Relaxed structures: Sr2Ca2Zn3

Films of Sr2Ca2Zn3 were cut with (0001) or (10-11) faces. Each has the bulk's composition, and bare surfaces. Indices refer to the conventional cell of the ordered crystal (R-3m). The in-plane lattice was held at the bulk's, and all atoms relaxed.

Sr2Ca2Zn3 (R-3m), relaxed in PBEsol (VASP):
{"group": "R-3m", "cell": {"a": 5.194, "c": 26.478}, "sites": [["Ca", "6c", 0, 0, 0.3717], ["Sr", "6c", 0, 0, 0.1228], ["Zn", "3a", 0, 0, 0], ["Zn", "6c", 0, 0, 0.2567]]}

Sr2Ca2Zn3 (R-3m), relaxed in optPBE-vdW (VASP):
{"group": "R-3m", "cell": {"a": 5.294, "c": 26.936}, "sites": [["Ca", "6c", 0, 0, 0.371], ["Sr", "6c", 0, 0, 0.1226], ["Zn", "3a", 0, 0, 0], ["Zn", "6c", 0, 0, 0.2549]]}

The (0001) surface of Sr2Ca2Zn3 (R-3m), 8.8 Å film, relaxed in r2SCAN (VASP):
7
Lattice="5.2572 0 0 -2.6286 4.5529 0 0 0 19.5032" pbc="T T F"
Sr 0 3.035 6.383
Zn 0 0 7.719
Ca 2.629 1.518 8.734
Zn 0 3.035 9.752
Ca 0 0 10.77
Zn 2.629 1.518 11.784
Sr 0 3.035 13.12

The (0001) surface of Sr2Ca2Zn3 (R-3m), 8.8 Å film, relaxed in PBEsol (VASP):
7
Lattice="5.1938 0 0 -2.5969 4.4979 0 0 0 19.5032" pbc="T T F"
Sr 0 2.999 6.423
Zn 0 0 7.764
Ca 2.597 1.499 8.731
Zn 0 2.999 9.752
Ca 0 0 10.772
Zn 2.597 1.499 11.739
Sr 0 2.999 13.08

The (0001) surface of Sr2Ca2Zn3 (R-3m), 8.8 Å film, relaxed in optPBE-vdW (VASP):
7
Lattice="5.2938 0 0 -2.6469 4.5846 0 0 0 19.5032" pbc="T T F"
Sr 0 3.056 6.362
Zn 0 0 7.691
Ca 2.647 1.528 8.724
Zn 0 3.056 9.752
Ca 0 0 10.779
Zn 2.647 1.528 11.812
Sr 0 3.056 13.141

The (10-11) surface of Sr2Ca2Zn3 (R-3m), 8.9 Å film, relaxed in r2SCAN (VASP):
14
Lattice="9.4626 0.0076 0 -1.4645 5.0492 0 0 0 20.7311" pbc="T T F"
Ca 6.922 4.745 6.569
Zn 1.693 0.491 7.323
Sr 4.943 1.434 7.283
Zn 8.093 2.347 8.168
Sr 1.712 3.234 8.727
Zn 5.074 4.209 9.065
Ca 0.03 0.009 9.956
Ca 6.497 1.884 10.775
Zn -0.011 2.734 11.666
Sr 3.35 3.709 12.004
Zn 6.432 4.602 12.563
Sr 1.584 0.459 13.448
Zn 4.834 1.402 13.408
Ca 7.603 2.205 14.162

The (10-11) surface of Sr2Ca2Zn3 (R-3m), 8.9 Å film, relaxed in PBEsol (VASP):
14
Lattice="9.3211 -0.0004 0 -1.4468 4.9882 0 0 0 20.7311" pbc="T T F"
Ca 6.79 4.673 6.601
Zn 1.66 0.482 7.335
Sr 4.866 1.411 7.329
Zn 7.959 2.308 8.211
Sr 1.703 3.198 8.744
Zn 5.013 4.158 9.095
Ca 0.056 0.016 9.943
Ca 6.372 1.848 10.788
Zn -0.031 2.695 11.636
Sr 3.278 3.655 11.987
Zn 6.344 4.544 12.52
Sr 1.562 0.453 13.402
Zn 4.768 1.383 13.396
Ca 7.512 2.179 14.13

The (10-11) surface of Sr2Ca2Zn3 (R-3m), 8.9 Å film, relaxed in optPBE-vdW (VASP):
14
Lattice="9.4835 -0.0054 0 -1.4746 5.0843 0 0 0 20.7311" pbc="T T F"
Ca 6.911 4.76 6.557
Zn 1.739 0.504 7.229
Sr 4.981 1.445 7.277
Zn 8.096 2.348 8.177
Sr 1.731 3.258 8.709
Zn 5.045 4.219 9.1
Ca 0.046 0.013 9.924
Ca 6.493 1.883 10.807
Zn 0.019 2.761 11.631
Sr 3.333 3.723 12.022
Zn 6.452 4.627 12.554
Sr 1.557 0.452 13.454
Zn 4.8 1.392 13.502
Ca 7.637 2.215 14.174
